Relaxed structures: Au5AgSb

In Au5AgSb, one Sb atom in 4 was replaced by Si, As or Cd. All runs used one cell of 28 atoms, in which the atoms and the lattice relaxed.

Au5AgSb (P4/mmm), relaxed in r2SCAN:
{"group": "P4/mmm", "cell": {"a": 4.05, "c": 8.393}, "sites": [["Ag", "1a", 0, 0, 0], ["Au", "1c", 0.5, 0.5, 0], ["Au", "4i", 0, 0.5, 0.2548], ["Sb", "1b", 0, 0, 0.5]]}

Au5AgSb (P4/mmm), relaxed in HSE06:
{"group": "P4/mmm", "cell": {"a": 4.059, "c": 8.368}, "sites": [["Ag", "1a", 0, 0, 0], ["Au", "1c", 0.5, 0.5, 0], ["Au", "4i", 0, 0.5, 0.2562], ["Sb", "1b", 0, 0, 0.5]]}

Au5AgSb (P4/mmm), relaxed in HSE12:
{"group": "P4/mmm", "cell": {"a": 4.058, "c": 8.359}, "sites": [["Ag", "1a", 0, 0, 0], ["Au", "1c", 0.5, 0.5, 0], ["Au", "4i", 0, 0.5, 0.2565], ["Sb", "1b", 0, 0, 0.5]]}

Si substituting for Sb in Au5AgSb (P4/mmm), 1 in 4, relaxed in r2SCAN:
{"group": "I4/mmm", "cell": {"a": 8.324, "c": 15.53}, "sites": [["Ag", "4d", 0, 0.5, 0.25], ["Ag", "4e", 0, 0, 0.2477], ["Au", "8f", 0.25, 0.25, 0.25], ["Au", "16n", 0, 0.2397, 0.1115], ["Au", "16n", 0, 0.2522, 0.3768], ["Sb", "2b", 0, 0, 0.5], ["Sb", "4c", 0, 0.5, 0], ["Si", "2a", 0, 0, 0]]}

Si substituting for Sb in Au5AgSb (P4/mmm), 1 in 4, relaxed in PBEsol:
{"group": "I4/mmm", "cell": {"a": 8.18, "c": 15.612}, "sites": [["Ag", "4d", 0, 0.5, 0.25], ["Ag", "4e", 0, 0, 0.2475], ["Au", "8f", 0.25, 0.25, 0.25], ["Au", "16n", 0, 0.2411, 0.113], ["Au", "16n", 0, 0.2519, 0.3764], ["Sb", "2b", 0, 0, 0.5], ["Sb", "4c", 0, 0.5, 0], ["Si", "2a", 0, 0, 0]]}

Si substituting for Sb in Au5AgSb (P4/mmm), 1 in 4, relaxed in HSE06:
{"group": "I4/mmm", "cell": {"a": 8.393, "c": 15.314}, "sites": [["Ag", "4d", 0, 0.5, 0.25], ["Ag", "4e", 0, 0, 0.248], ["Au", "8f", 0.25, 0.25, 0.25], ["Au", "16n", 0, 0.2396, 0.1109], ["Au", "16n", 0, 0.2519, 0.3782], ["Sb", "2b", 0, 0, 0.5], ["Sb", "4c", 0, 0.5, 0], ["Si", "2a", 0, 0, 0]]}

Si substituting for Sb in Au5AgSb (P4/mmm), 1 in 4, relaxed in HSE12:
{"group": "I4/mmm", "cell": {"a": 8.427, "c": 15.167}, "sites": [["Ag", "4d", 0, 0.5, 0.25], ["Ag", "4e", 0, 0, 0.2481], ["Au", "8f", 0.25, 0.25, 0.25], ["Au", "16n", 0, 0.2394, 0.1105], ["Au", "16n", 0, 0.2518, 0.3787], ["Sb", "2b", 0, 0, 0.5], ["Sb", "4c", 0, 0.5, 0], ["Si", "2a", 0, 0, 0]]}

As substituting for Sb in Au5AgSb (P4/mmm), 1 in 4, relaxed in r2SCAN:
{"group": "I4/mmm", "cell": {"a": 8.101, "c": 16.588}, "sites": [["Ag", "4d", 0, 0.5, 0.25], ["Ag", "4e", 0, 0, 0.2481], ["As", "2a", 0, 0, 0], ["Au", "8f", 0.25, 0.25, 0.25], ["Au", "16n", 0, 0.2472, 0.1189], ["Au", "16n", 0, 0.2507, 0.3769], ["Sb", "2b", 0, 0, 0.5], ["Sb", "4c", 0, 0.5, 0]]}

As substituting for Sb in Au5AgSb (P4/mmm), 1 in 4, relaxed in PBEsol:
{"group": "I4/mmm", "cell": {"a": 8.006, "c": 16.49}, "sites": [["Ag", "4d", 0, 0.5, 0.25], ["Ag", "4e", 0, 0, 0.2483], ["As", "2a", 0, 0, 0], ["Au", "8f", 0.25, 0.25, 0.25], ["Au", "16n", 0, 0.2473, 0.1197], ["Au", "16n", 0, 0.2507, 0.3765], ["Sb", "2b", 0, 0, 0.5], ["Sb", "4c", 0, 0.5, 0]]}

As substituting for Sb in Au5AgSb (P4/mmm), 1 in 4, relaxed in HSE06:
{"group": "I4/mmm", "cell": {"a": 8.128, "c": 16.512}, "sites": [["Ag", "4d", 0, 0.5, 0.25], ["Ag", "4e", 0, 0, 0.2482], ["As", "2a", 0, 0, 0], ["Au", "8f", 0.25, 0.25, 0.25], ["Au", "16n", 0, 0.2471, 0.1183], ["Au", "16n", 0, 0.2507, 0.3776], ["Sb", "2b", 0, 0, 0.5], ["Sb", "4c", 0, 0.5, 0]]}

As substituting for Sb in Au5AgSb (P4/mmm), 1 in 4, relaxed in HSE12:
{"group": "I4/mmm", "cell": {"a": 8.13, "c": 16.483}, "sites": [["Ag", "4d", 0, 0.5, 0.25], ["Ag", "4e", 0, 0, 0.2482], ["As", "2a", 0, 0, 0], ["Au", "8f", 0.25, 0.25, 0.25], ["Au", "16n", 0, 0.2471, 0.1181], ["Au", "16n", 0, 0.2507, 0.3778], ["Sb", "2b", 0, 0, 0.5], ["Sb", "4c", 0, 0.5, 0]]}

Cd substituting for Sb in Au5AgSb (P4/mmm), 1 in 4, relaxed in r2SCAN:
{"group": "I4/mmm", "cell": {"a": 8.042, "c": 16.921}, "sites": [["Ag", "4d", 0, 0.5, 0.25], ["Ag", "4e", 0, 0, 0.2488], ["Au", "8f", 0.25, 0.25, 0.25], ["Au", "16n", 0, 0.2472, 0.1209], ["Au", "16n", 0, 0.2509, 0.3767], ["Cd", "2a", 0, 0, 0], ["Sb", "2b", 0, 0, 0.5], ["Sb", "4c", 0, 0.5, 0]]}

Cd substituting for Sb in Au5AgSb (P4/mmm), 1 in 4, relaxed in PBEsol:
{"group": "I4/mmm", "cell": {"a": 7.954, "c": 16.793}, "sites": [["Ag", "4d", 0, 0.5, 0.25], ["Ag", "4e", 0, 0, 0.2488], ["Au", "8f", 0.25, 0.25, 0.25], ["Au", "16n", 0, 0.2476, 0.1215], ["Au", "16n", 0, 0.2508, 0.3762], ["Cd", "2a", 0, 0, 0], ["Sb", "2b", 0, 0, 0.5], ["Sb", "4c", 0, 0.5, 0]]}

Cd substituting for Sb in Au5AgSb (P4/mmm), 1 in 4, relaxed in HSE06:
{"group": "I4/mmm", "cell": {"a": 8.054, "c": 16.93}, "sites": [["Ag", "4d", 0, 0.5, 0.25], ["Ag", "4e", 0, 0, 0.2489], ["Au", "8f", 0.25, 0.25, 0.25], ["Au", "16n", 0, 0.2476, 0.121], ["Au", "16n", 0, 0.2507, 0.3772], ["Cd", "2a", 0, 0, 0], ["Sb", "2b", 0, 0, 0.5], ["Sb", "4c", 0, 0.5, 0]]}

Cd substituting for Sb in Au5AgSb (P4/mmm), 1 in 4, relaxed in HSE12:
{"group": "I4/mmm", "cell": {"a": 8.05, "c": 16.926}, "sites": [["Ag", "4d", 0, 0.5, 0.25], ["Ag", "4e", 0, 0, 0.2487], ["Au", "8f", 0.25, 0.25, 0.25], ["Au", "16n", 0, 0.2477, 0.1209], ["Au", "16n", 0, 0.2507, 0.3774], ["Cd", "2a", 0, 0, 0], ["Sb", "2b", 0, 0, 0.5], ["Sb", "4c", 0, 0.5, 0]]}
